SrRuP2O8 (C2/m)

The starting structure is a calculated one, made by putting other elements into a structure from the Materials Project or the Crystallography Open Database and relaxing it with the learned potential PET-OMat.

Method
The geometry is from r2SCAN (our DFT code, 500 eV cutoff) under symmetry constraints. Values from PBEsol (our DFT code) follow a separate relaxation.

Computing times, on virtual CPUs of a shared AMD EPYC server
Method | k-points | One run
r2SCAN (our DFT code) | 7×7×4 | 76 s on 2 CPUs
r2SCAN (VASP) | 7×7×4 | not given
PBEsol (our DFT code) | 7×7×4 | 78 s on 1 CPU
mBJ (VASP) | 7×7×4 | not given
HSE06 (our DFT code) | 7×7×4 | 92 s on 8 CPUs
CAM-B3LYP (our DFT code) | 3×3×2 | 1.9 min on 1 CPU
One run is the wall time to compute the 12-atom cell from scratch, at fixed geometry with those k-points, plus any analysis of its bands, orbitals and charges, which differs between methods.

r2SCAN often misses the gap of magnetic compounds like this one. The formation energy's elemental references include orthorhombic P. The density of states is a broadened average over interpolated bands, and can be 20% or more from the value at the Fermi level itself. Bulk SrRuP2O8 was computed with parallel spins. At its relaxed geometry under PBEsol, the lower of two antiparallel starts ends within 15 meV per magnetic atom, so the true order is left open.

Structure
The crystal is monoclinic (C2/m). Its primitive cell in extended XYZ format, in Å:
12
Lattice="3.978 -2.6156 -0.0363 3.978 2.6156 -0.0363 -0.4734 0 7.3996" pbc="T T T"
O 1.668 0 4.022
O 5.814 0 3.305
O 1.975 0 6.611
O 5.508 0 0.716
O 3.983 -1.273 2.191
O 3.5 1.273 5.135
O 3.5 -1.273 5.135
O 3.983 1.273 2.191
P 2.605 0 5.244
P 4.877 0 2.083
Sr 0 0 0
Ru -0.237 0 3.7

Stability
At 0 K, PBEsol finds no imaginary vibration at the zone centre, though the machine-learned potential MACE-MPA-0 finds a vibration that is very soft or unstable.

Properties
Property | Method and value
Formation energy (eV/atom) | r2SCAN gives −2.345, PBEsol gives −2.188
Bulk modulus (GPa) | PBEsol gives 75
Density of states within 0.4 eV of E_F (states/eV per atom) | PBEsol gives 0.24
Shear modulus (GPa) | PBEsol gives 44

TASK in the program GPAW has no result, as it didn't converge within the allowed steps. PBEsol+DMFT in the program w2dynamics has no result, as its self-consistent loop didn't settle.